Crystal record: Ge6SSe4Te (Cm)

The starting structure is that of GeSe (Fm-3m), with 1/6 of the Se replaced by S and 1/6 of the Se replaced by Te in one ordered arrangement.

The geometry is from HSE06 (VASP, 500 eV cutoff) under symmetry constraints. Values from r2SCAN (VASP) and the machine-learned potential PET-OMAD-S follow a separate relaxation.

Computing times, on virtual CPUs of a shared Intel Xeon server
Method | k-points | One run
HSE06 (VASP) | 3×2×3 | not given
r2SCAN (VASP) | 7×4×7 | not given
GLLB-SC (GPAW) | 7×4×7 | 5.3 min on 4 CPUs
TASK (GPAW) | 7×4×7 | 10 min on 8 CPUs
MN12-SX (VASP) | 4×2×4 | not given
PET-OMAD-S | n/a | under 1 s on 1 CPU
One run is the wall time to compute the 12-atom cell from scratch, at fixed geometry with those k-points, plus any analysis of its bands, orbitals and charges, which differs between methods. Semilocal runs correct the energies, forces and stresses of HSE06 (VASP) for a coarse k-mesh, and a single run's time leaves them out.

Spin-orbit coupling is left out of the properties listed below, though the crystal holds Te. The formation energy's elemental references include the S8 molecule. The HSE06 k-mesh is coarse, which can put its gap about 0.1 eV off.

data_Ge6SSe4Te
_symmetry_space_group_name_H-M 'Cm'
_symmetry_Int_Tables_number 8
_cell_length_a 22.232
_cell_length_b 3.94
_cell_length_c 6.803
_cell_angle_alpha 90
_cell_angle_beta 107.44
_cell_angle_gamma 90
loop_
_atom_site_label
_atom_site_fract_x
_atom_site_fract_y
_atom_site_fract_z
S1 0.4018 0 0.0648
Ge1 0.0044 0 0.994
Ge2 0.6825 0 0.3467
Ge3 0.3441 0 0.6877
Ge4 0.5056 0 0.516
Ge5 0.1785 0 0.8495
Ge6 0.8452 0 0.1693
Se1 0.7405 0 0.7424
Se2 0.569 0 0.9012
Se3 0.2457 0 0.2448
Se4 0.9052 0 0.5738
Te1 0.0776 0 0.4098

At 0 K, PET-OMAD-S finds no imaginary vibration in a supercell of 48 atoms.

Band gap (eV): HSE06 gives 0.50, r2SCAN gives 0.32
Formation energy (eV/atom): HSE06 gives −0.140, r2SCAN gives −0.138, PET-OMAD-S gives −0.217
Volume per atom (Å³): HSE06 gives 23.69, r2SCAN gives 24.10, PET-OMAD-S gives 22.42
Bulk modulus (GPa): PET-OMAD-S gives 43

The hybrid MN12-SX in the program VASP disagrees on the band gap, giving 1.14 eV.